Relaxed structures: Ir2RhCo4Ni

In Ir2RhCo4Ni, every Ir atom was replaced by Cu, Ru or Pt. Each began in the structure of Ir2RhCo4Ni, and the atoms and the lattice relaxed within its symmetry.

Ir2RhCo4Ni (P4/mmm), spin-polarized, relaxed in rVV10 (our DFT code) (doubtful):
{"group": "P4/mmm", "cell": {"a": 3.731, "c": 7.201}, "sites": [["Co", "4i", 0, 0.5, 0.245], ["Ir", "1b", 0, 0, 0.5], ["Ir", "1c", 0.5, 0.5, 0], ["Ni", "1a", 0, 0, 0], ["Rh", "1d", 0.5, 0.5, 0.5]]}

Cu2RhCo4Ni (P4/mmm), spin-polarized, relaxed in rVV10 (our DFT code) (doubtful):
{"group": "P4/mmm", "cell": {"a": 3.573, "c": 7.449}, "sites": [["Co", "4i", 0, 0.5, 0.2429], ["Cu", "1b", 0, 0, 0.5], ["Cu", "1c", 0.5, 0.5, 0], ["Ni", "1a", 0, 0, 0], ["Rh", "1d", 0.5, 0.5, 0.5]]}

Cu2RhCo4Ni (P4/mmm), spin-polarized, relaxed in r2SCAN (our DFT code) (doubtful):
{"group": "P4/mmm", "cell": {"a": 3.505, "c": 7.477}, "sites": [["Co", "4i", 0, 0.5, 0.2452], ["Cu", "1b", 0, 0, 0.5], ["Cu", "1c", 0.5, 0.5, 0], ["Ni", "1a", 0, 0, 0], ["Rh", "1d", 0.5, 0.5, 0.5]]}

Ru2RhCo4Ni (P4/mmm), spin-polarized, relaxed in rVV10 (our DFT code) (doubtful):
{"group": "P4/mmm", "cell": {"a": 3.701, "c": 7.127}, "sites": [["Co", "4i", 0, 0.5, 0.245], ["Ni", "1a", 0, 0, 0], ["Rh", "1d", 0.5, 0.5, 0.5], ["Ru", "1b", 0, 0, 0.5], ["Ru", "1c", 0.5, 0.5, 0]]}

Ru2RhCo4Ni (P4/mmm), spin-polarized, relaxed in r2SCAN (our DFT code) (doubtful):
{"group": "P4/mmm", "cell": {"a": 3.714, "c": 7.136}, "sites": [["Co", "4i", 0, 0.5, 0.2444], ["Ni", "1a", 0, 0, 0], ["Rh", "1d", 0.5, 0.5, 0.5], ["Ru", "1b", 0, 0, 0.5], ["Ru", "1c", 0.5, 0.5, 0]]}

Pt2RhCo4Ni (P4/mmm), spin-polarized, relaxed in rVV10 (our DFT code):
{"group": "P4/mmm", "cell": {"a": 3.747, "c": 7.413}, "sites": [["Co", "4i", 0, 0.5, 0.2464], ["Ni", "1a", 0, 0, 0], ["Pt", "1b", 0, 0, 0.5], ["Pt", "1c", 0.5, 0.5, 0], ["Rh", "1d", 0.5, 0.5, 0.5]]}

Pt2RhCo4Ni (P4/mmm), spin-polarized, relaxed in r2SCAN (our DFT code):
{"group": "P4/mmm", "cell": {"a": 3.696, "c": 7.364}, "sites": [["Co", "4i", 0, 0.5, 0.2467], ["Ni", "1a", 0, 0, 0], ["Pt", "1b", 0, 0, 0.5], ["Pt", "1c", 0.5, 0.5, 0], ["Rh", "1d", 0.5, 0.5, 0.5]]}

Cu2RhCo4Ni (P4/mmm), held on the lattice of Ir2RhCo4Ni, spin-polarized, relaxed in PBEsol (VASP) (doubtful):
{"group": "P4/mmm", "cell": {"a": 3.638, "c": 7.034}, "sites": [["Co", "4i", 0, 0.5, 0.2427], ["Cu", "1b", 0, 0, 0.5], ["Cu", "1c", 0.5, 0.5, 0], ["Ni", "1a", 0, 0, 0], ["Rh", "1d", 0.5, 0.5, 0.5]]}

Cu2RhCo4Ni (P4/mmm), held on the lattice of Ir2RhCo4Ni, spin-polarized, relaxed in rVV10 (our DFT code) (doubtful):
{"group": "P4/mmm", "cell": {"a": 3.731, "c": 7.201}, "sites": [["Co", "4i", 0, 0.5, 0.2426], ["Cu", "1b", 0, 0, 0.5], ["Cu", "1c", 0.5, 0.5, 0], ["Ni", "1a", 0, 0, 0], ["Rh", "1d", 0.5, 0.5, 0.5]]}

Cu2RhCo4Ni (P4/mmm), held on the lattice of Ir2RhCo4Ni, spin-polarized, relaxed in r2SCAN (our DFT code) (doubtful):
{"group": "P4/mmm", "cell": {"a": 3.723, "c": 7.148}, "sites": [["Co", "4i", 0, 0.5, 0.2428], ["Cu", "1b", 0, 0, 0.5], ["Cu", "1c", 0.5, 0.5, 0], ["Ni", "1a", 0, 0, 0], ["Rh", "1d", 0.5, 0.5, 0.5]]}
